Relaxed structures: Pt3Ag

In Pt3Ag, every Pt atom was replaced by Al or Ti. Each began in the structure of Pt3Ag, and the atoms and the lattice relaxed within its symmetry.

Al3Ag (Pm-3m), held on the lattice of Pt3Ag, relaxed in PBEsol (VASP):
{"group": "Pm-3m", "cell": {"a": 3.938}, "sites": [["Ag", "1a", 0, 0, 0], ["Al", "3c", 0, 0.5, 0.5]]}
